Relaxed structures: Au2InSn

The In and Sn atoms of Au2InSn were arranged in different patterns on the sites that they share. All patterns used one cell of 16 atoms with 8 of these sites, and the atoms and the lattice relaxed.

Au2InSn (R3m), relaxed in r2SCAN (VASP):
{"group": "R3m", "cell": {"a": 4.09, "c": 19.141}, "sites": [["Au", "3a", 0, 0, 0.835], ["Au", "3a", 0, 0, 0.9994], ["In", "3a", 0, 0, 0.5862], ["Sn", "3a", 0, 0, 0.4145]]}

Au2InSn (R3m), relaxed in PBEsol (VASP):
{"group": "R3m", "cell": {"a": 4.06, "c": 18.945}, "sites": [["Au", "3a", 0, 0, 0.8351], ["Au", "3a", 0, 0, 0.9993], ["In", "3a", 0, 0, 0.5863], ["Sn", "3a", 0, 0, 0.4144]]}

Au2InSn (Pm), Pm order with 100% unlike pairs, relaxed in r2SCAN (VASP):
{"group": "Pm", "cell": {"a": 6.758, "b": 4.202, "c": 6.864, "beta": 108.81}, "sites": [["Au", "1a", 0.505, 0, 0.8429], ["Au", "1a", 0.9995, 0, 0.9927], ["Au", "1b", 0.0003, 0.5, 0.5017], ["Au", "1b", 0.5021, 0.5, 0.3437], ["In", "1a", 0.2382, 0, 0.4135], ["In", "1b", 0.7647, 0.5, 0.0804], ["Sn", "1a", 0.7517, 0, 0.5753], ["Sn", "1b", 0.2491, 0.5, 0.92]]}

Au2InSn (Pm), Pm order with 100% unlike pairs, relaxed in PBEsol (VASP):
{"group": "Pm", "cell": {"a": 6.669, "b": 4.206, "c": 6.744, "beta": 108.32}, "sites": [["Au", "1a", 0.0018, 0, 0.4983], ["Au", "1a", 0.5026, 0, 0.3483], ["Au", "1b", 0.5041, 0.5, 0.8442], ["Au", "1b", 0.9976, 0.5, 0.9943], ["In", "1a", 0.7605, 0, 0.0766], ["In", "1b", 0.2411, 0.5, 0.4148], ["Sn", "1a", 0.2462, 0, 0.9203], ["Sn", "1b", 0.7567, 0.5, 0.5733]]}

Au2InSn (Cm), relaxed in PBEsol (VASP):
{"group": "Cm", "cell": {"a": 13.608, "b": 7.779, "c": 7.895, "beta": 120.71}, "sites": [["Au", "2a", 0.0017, 0.5, 0.0067], ["Au", "2a", 0.004, 0, 0.0057], ["Au", "2a", 0.1577, 0.5, 0.8197], ["Au", "2a", 0.1643, 0, 0.8242], ["Au", "4b", 0.2506, 0.2534, 0.5011], ["Au", "4b", 0.4099, 0.2467, 0.325], ["In", "2a", 0.0825, 0, 0.4117], ["In", "2a", 0.4221, 0.5, 0.5991], ["In", "4b", 0.3351, 0.2539, 0.9109], ["Sn", "2a", 0.0829, 0.5, 0.412], ["Sn", "2a", 0.4144, 0, 0.601], ["Sn", "4b", 0.1695, 0.2499, 0.0932]]}

Au2InSn (Pm), Pm order with 0% unlike pairs, relaxed in r2SCAN (VASP):
{"group": "Pm", "cell": {"a": 6.723, "b": 4.221, "c": 6.878, "beta": 109.0}, "sites": [["Au", "1a", 0.4986, 0, 0.8373], ["Au", "1a", 0.9961, 0, 0.996], ["Au", "1b", 0.0034, 0.5, 0.4972], ["Au", "1b", 0.5079, 0.5, 0.3524], ["In", "1b", 0.2452, 0.5, 0.923], ["In", "1b", 0.7525, 0.5, 0.0744], ["Sn", "1a", 0.2423, 0, 0.4102], ["Sn", "1a", 0.7647, 0, 0.5796]]}

Au2InSn (Pm), Pm order with 0% unlike pairs, relaxed in PBEsol (VASP):
{"group": "Pm", "cell": {"a": 6.642, "b": 4.209, "c": 6.788, "beta": 108.65}, "sites": [["Au", "1a", 0.4989, 0, 0.8402], ["Au", "1a", 0.9968, 0, 0.9959], ["Au", "1b", 0.0024, 0.5, 0.4968], ["Au", "1b", 0.5077, 0.5, 0.3516], ["In", "1b", 0.2447, 0.5, 0.9224], ["In", "1b", 0.7539, 0.5, 0.0729], ["Sn", "1a", 0.2424, 0, 0.412], ["Sn", "1a", 0.7637, 0, 0.5783]]}
